Relaxed structures: HfSn3O6

Hydrostatic pressure was applied to HfSn3O6. The atoms and the lattice relaxed at each pressure.

HfSn3O6 (P4/mmm), unstable to distortion according to a learned potential, relaxed in PBEsol (GPAW):
{"group": "P4/mmm", "cell": {"a": 4.096, "c": 8.111}, "sites": [["Hf", "1a", 0, 0, 0], ["O", "2e", 0, 0.5, 0.5], ["O", "2f", 0, 0.5, 0], ["O", "2g", 0, 0, 0.253], ["Sn", "1b", 0, 0, 0.5], ["Sn", "2h", 0.5, 0.5, 0.2537]]}

HfSn3O6 (P4/mmm), unstable to distortion according to a learned potential, relaxed in revTPSS (VASP):
{"group": "P4/mmm", "cell": {"a": 4.1, "c": 8.133}, "sites": [["Hf", "1a", 0, 0, 0], ["O", "2e", 0, 0.5, 0.5], ["O", "2f", 0, 0.5, 0], ["O", "2g", 0, 0, 0.2519], ["Sn", "1b", 0, 0, 0.5], ["Sn", "2h", 0.5, 0.5, 0.2529]]}

HfSn3O6 (P4/mmm), unstable to distortion according to a learned potential, relaxed in optB88-vdW (CP2K):
{"group": "P4/mmm", "cell": {"a": 4.143, "c": 8.203}, "sites": [["Hf", "1a", 0, 0, 0], ["O", "2e", 0, 0.5, 0.5], ["O", "2f", 0, 0.5, 0], ["O", "2g", 0, 0, 0.2501], ["Sn", "1b", 0, 0, 0.5], ["Sn", "2h", 0.5, 0.5, 0.2508]]}

HfSn3O6 (P4/mmm), at 2 GPa, relaxed in PBEsol (GPAW):
{"group": "P4/mmm", "cell": {"a": 4.08, "c": 8.082}, "sites": [["Hf", "1a", 0, 0, 0], ["O", "2e", 0, 0.5, 0.5], ["O", "2f", 0, 0.5, 0], ["O", "2g", 0, 0, 0.253], ["Sn", "1b", 0, 0, 0.5], ["Sn", "2h", 0.5, 0.5, 0.2536]]}

HfSn3O6 (P4/mmm), at 2 GPa, relaxed in revTPSS (VASP):
{"group": "P4/mmm", "cell": {"a": 4.085, "c": 8.103}, "sites": [["Hf", "1a", 0, 0, 0], ["O", "2e", 0, 0.5, 0.5], ["O", "2f", 0, 0.5, 0], ["O", "2g", 0, 0, 0.2519], ["Sn", "1b", 0, 0, 0.5], ["Sn", "2h", 0.5, 0.5, 0.2528]]}

HfSn3O6 (P4/mmm), at 2 GPa, relaxed in optB88-vdW (CP2K):
{"group": "P4/mmm", "cell": {"a": 4.125, "c": 8.17}, "sites": [["Hf", "1a", 0, 0, 0], ["O", "2e", 0, 0.5, 0.5], ["O", "2f", 0, 0.5, 0], ["O", "2g", 0, 0, 0.2502], ["Sn", "1b", 0, 0, 0.5], ["Sn", "2h", 0.5, 0.5, 0.2509]]}

HfSn3O6 (P4/mmm), at 4 GPa, relaxed in PBEsol (GPAW):
{"group": "P4/mmm", "cell": {"a": 4.065, "c": 8.054}, "sites": [["Hf", "1a", 0, 0, 0], ["O", "2e", 0, 0.5, 0.5], ["O", "2f", 0, 0.5, 0], ["O", "2g", 0, 0, 0.2531], ["Sn", "1b", 0, 0, 0.5], ["Sn", "2h", 0.5, 0.5, 0.2535]]}

HfSn3O6 (P4/mmm), at 4 GPa, relaxed in revTPSS (VASP):
{"group": "P4/mmm", "cell": {"a": 4.07, "c": 8.075}, "sites": [["Hf", "1a", 0, 0, 0], ["O", "2e", 0, 0.5, 0.5], ["O", "2f", 0, 0.5, 0], ["O", "2g", 0, 0, 0.2519], ["Sn", "1b", 0, 0, 0.5], ["Sn", "2h", 0.5, 0.5, 0.2527]]}

HfSn3O6 (P4/mmm), at 4 GPa, relaxed in optB88-vdW (CP2K):
{"group": "P4/mmm", "cell": {"a": 4.108, "c": 8.138}, "sites": [["Hf", "1a", 0, 0, 0], ["O", "2e", 0, 0.5, 0.5], ["O", "2f", 0, 0.5, 0], ["O", "2g", 0, 0, 0.2503], ["Sn", "1b", 0, 0, 0.5], ["Sn", "2h", 0.5, 0.5, 0.2509]]}

HfSn3O6 (P4/mmm), at 6 GPa, relaxed in PBEsol (GPAW):
{"group": "P4/mmm", "cell": {"a": 4.051, "c": 8.028}, "sites": [["Hf", "1a", 0, 0, 0], ["O", "2e", 0, 0.5, 0.5], ["O", "2f", 0, 0.5, 0], ["O", "2g", 0, 0, 0.2531], ["Sn", "1b", 0, 0, 0.5], ["Sn", "2h", 0.5, 0.5, 0.2534]]}

HfSn3O6 (P4/mmm), at 6 GPa, relaxed in revTPSS (VASP):
{"group": "P4/mmm", "cell": {"a": 4.056, "c": 8.048}, "sites": [["Hf", "1a", 0, 0, 0], ["O", "2e", 0, 0.5, 0.5], ["O", "2f", 0, 0.5, 0], ["O", "2g", 0, 0, 0.2519], ["Sn", "1b", 0, 0, 0.5], ["Sn", "2h", 0.5, 0.5, 0.2526]]}

HfSn3O6 (P4/mmm), at 6 GPa, relaxed in optB88-vdW (CP2K):
{"group": "P4/mmm", "cell": {"a": 4.092, "c": 8.108}, "sites": [["Hf", "1a", 0, 0, 0], ["O", "2e", 0, 0.5, 0.5], ["O", "2f", 0, 0.5, 0], ["O", "2g", 0, 0, 0.2504], ["Sn", "1b", 0, 0, 0.5], ["Sn", "2h", 0.5, 0.5, 0.2509]]}
